Relaxed structures: ScGa2N3

In ScGa2N3, every Ga atom was replaced by Al or In. Each began in the structure of ScGa2N3, and the atoms and the lattice relaxed within its symmetry.

ScGa2N3 (Cmc21), relaxed in r2SCAN:
{"group": "Cmc2_1", "cell": {"a": 3.286, "b": 17.33, "c": 5.171}, "sites": [["Ga", "4a", 0, 0.0509, 0.9941], ["Ga", "4a", 0, 0.3937, 0.9956], ["N", "4a", 0, 0.0558, 0.3725], ["N", "4a", 0, 0.284, 0.8992], ["N", "4a", 0, 0.3987, 0.3723], ["Sc", "4a", 0, 0.2822, 0.4912]]}

ScGa2N3 (Cmc21), relaxed in PBEsol:
{"group": "Cmc2_1", "cell": {"a": 3.28, "b": 17.294, "c": 5.162}, "sites": [["Ga", "4a", 0, 0.0511, 0.5059], ["Ga", "4a", 0, 0.3934, 0.5045], ["N", "4a", 0, 0.0558, 0.1272], ["N", "4a", 0, 0.2835, 0.6017], ["N", "4a", 0, 0.3983, 0.1273], ["Sc", "4a", 0, 0.2821, 0.0083]]}

ScAl2N3 (Cmc21), relaxed in r2SCAN:
{"group": "Cmc2_1", "cell": {"a": 3.237, "b": 17.264, "c": 4.932}, "sites": [["Al", "4a", 0, 0.0497, 0.5084], ["Al", "4a", 0, 0.396, 0.508], ["N", "4a", 0, 0.055, 0.1239], ["N", "4a", 0, 0.2877, 0.5877], ["N", "4a", 0, 0.4021, 0.1246], ["Sc", "4a", 0, 0.2835, 0.0224]]}

ScAl2N3 (Cmc21), relaxed in PBEsol:
{"group": "Cmc2_1", "cell": {"a": 3.242, "b": 17.268, "c": 4.907}, "sites": [["Al", "4a", 0, 0.05, 0.5092], ["Al", "4a", 0, 0.3956, 0.5093], ["N", "4a", 0, 0.0551, 0.1224], ["N", "4a", 0, 0.2871, 0.5883], ["N", "4a", 0, 0.4014, 0.1229], ["Sc", "4a", 0, 0.2834, 0.0228]]}

ScIn2N3 (Cmc21), relaxed in r2SCAN:
{"group": "Cmc2_1", "cell": {"a": 3.543, "b": 18.314, "c": 5.605}, "sites": [["In", "4a", 0, 0.056, 0.5036], ["In", "4a", 0, 0.3862, 0.5037], ["N", "4a", 0, 0.0563, 0.1173], ["N", "4a", 0, 0.2736, 0.628], ["N", "4a", 0, 0.3862, 0.116], ["Sc", "4a", 0, 0.2769, 0.0065]]}

ScIn2N3 (Cmc21), relaxed in PBEsol:
{"group": "Cmc2_1", "cell": {"a": 3.53, "b": 18.235, "c": 5.587}, "sites": [["In", "4a", 0, 0.056, 0.5033], ["In", "4a", 0, 0.3858, 0.5034], ["N", "4a", 0, 0.0565, 0.117], ["N", "4a", 0, 0.2731, 0.629], ["N", "4a", 0, 0.386, 0.1157], ["Sc", "4a", 0, 0.2768, 0.0065]]}

ScIn2N3 (Cmc21), held on the lattice of ScGa2N3, relaxed in r2SCAN:
{"group": "Cmc2_1", "cell": {"a": 3.286, "b": 17.33, "c": 5.171}, "sites": [["In", "4a", 0, 0.0539, 0.9964], ["In", "4a", 0, 0.3825, 0.9942], ["N", "4a", 0, 0.0576, 0.391], ["N", "4a", 0, 0.2721, 0.868], ["N", "4a", 0, 0.3873, 0.3889], ["Sc", "4a", 0, 0.2786, 0.4865]]}

ScIn2N3 (Cmc21), held on the lattice of ScGa2N3, relaxed in PBEsol:
{"group": "Cmc2_1", "cell": {"a": 3.28, "b": 17.294, "c": 5.162}, "sites": [["In", "4a", 0, 0.0535, 0.9973], ["In", "4a", 0, 0.3816, 0.9947], ["N", "4a", 0, 0.0581, 0.392], ["N", "4a", 0, 0.2712, 0.8658], ["N", "4a", 0, 0.3876, 0.3895], ["Sc", "4a", 0, 0.2788, 0.4857]]}
